Computed properties of In2AlGa5N2As6 (Cm)

This crystal was built from InGa3PAs3 (Pmm2; itself made from GaAs by substitution) by replacing P by N, then replacing 16.7% of the Ga by Al in an ordered pattern.

How was it computed?
Structure relaxed by PBE in the program VASP. Relaxed separately: the machine-learned potential PET-OMAD-S.

Computing times, on virtual CPUs of a shared server
Method | k-points | One run
PBE (VASP) | 4×4×4 | 4.7 min on 8 CPUs
PBEsol0 (VASP) | 2×2×2 | 9.4 min on 8 CPUs
PET-OMAD-S | n/a | 1 s on 1 CPU
One run is the wall time to compute the 16-atom cell from scratch, at fixed geometry with those k-points, plus any analysis of its bands, orbitals and charges, which differs between methods.

Where are the atoms?
The crystal is monoclinic, Cm (No. 8), with a = 11.060 Å, b = 7.917 Å, c = 7.836 Å, β = 90.1°. Its sites are N 2a (0.6086, 0, 0.499), 2a (0.1068, 0, 0.497); Al 2a (0.0155, 0, 0.291); Ga 2a (0.5102, 0, 0.284), 2a (0.0116, 0, 0.715), 2a (0.5119, 0, 0.715), 4b (0.2618, 0.250, 0.000); As 2a (0.6289, 0, 0.000), 2a (0.1282, 0, 0.002), 4b (0.3823, 0.253, 0.260), 4b (0.3806, 0.250, 0.740); In 4b (0.2144, 0.251, 0.498).

What does the calculation predict?
Formation energy (eV/atom): PBE gives −0.243, PET-OMAD-S gives −0.248
Volume per atom (Å³): PBE gives 21.44, PET-OMAD-S gives 20.57
Bulk modulus (GPa): PET-OMAD-S gives 75

It has no band gap in PBE. The tight-binding model GFN1-xTB has no result, as it failed a test of convergence.

What is known of its stability?
At 0 K, PET-OMAD-S finds no imaginary vibration in a supercell of 64 atoms. Its PBE energy of mixing from InGa3NAs3 and InAl3NAs3 in the Pmm2 structure is −8 meV/atom.